Trigonal PbCd2S3 from first principles

This crystal was modelled from PbCd2Se3 (P3m1; itself made from CdSe by substitution) by replacing Se by S.

HSE06: hybrid DFT (VASP), gave the structure
r2SCAN: meta-GGA DFT (VASP), relaxed for itself
PET-OMAD-S: machine-learned potential, relaxed for itself

Computing times, on virtual CPUs of a shared AMD EPYC server
Method | k-points | One run
HSE06 (VASP) | 4×4×1 | not given
r2SCAN (VASP) | 6×6×1 | not given
GLLB-SC (GPAW) | 6×6×1 | 2.3 min on 2 CPUs
PBEsol0 (VASP) | 4×4×1 | not given
PET-OMAD-S | n/a | under 1 s on 1 CPU
One run is the wall time to compute the 12-atom cell from scratch, at fixed geometry with those k-points, plus any analysis of its bands, orbitals and charges, which differs between methods. Semilocal runs correct the energies, forces and stresses of HSE06 (VASP) for a coarse k-mesh, and a single run's time leaves them out.

A machine-learned potential finds that this structure, once disturbed, distorts and gains at least 33 meV per atom. Spin-orbit coupling is left out of the properties listed below, though the crystal holds Pb. The formation energy's elemental references include the S8 molecule. The HSE06 k-mesh is coarse, which can put its gap about 0.05 eV off.

The crystal is trigonal (P3m1). Its primitive cell in POSCAR format:
PbCd2S3
1.0
4.2149 0 0
-2.1074 3.6502 0
0 0 22.2547
S Cd Pb
6 4 2
Direct
0.6667 0.3333 0.2839
0.3333 0.6667 0.1317
0.6667 0.3333 0.6337
0.3333 0.6667 0.4815
0.6667 0.3333 0.934
0.3333 0.6667 0.7837
0.6667 0.3333 0.1669
0.6667 0.3333 0.5168
0.3333 0.6667 0.6664
0.6667 0.3333 0.8165
0.3333 0.6667 0.3432
0.3333 0.6667 0.9934

At 0 K, PET-OMAD-S finds a vibration that is very soft or unstable.

Band gap (eV): HSE06 gives 2.01, r2SCAN gives 1.57
Formation energy (eV/atom): HSE06 gives −0.591, r2SCAN gives −0.659, PET-OMAD-S gives −0.508
Volume per atom (Å³): HSE06 gives 28.53, r2SCAN gives 28.40, PET-OMAD-S gives 27.64
Harmonic-mean electron mass (m_e): r2SCAN gives 0.824

In HSE06 the gap is indirect. GLLB-SC in the program GPAW disagrees on the harmonic-mean electron mass, giving 0.348 m_e. The hybrid PBEsol0 in the program VASP disagrees on the band gap, giving 2.61 eV.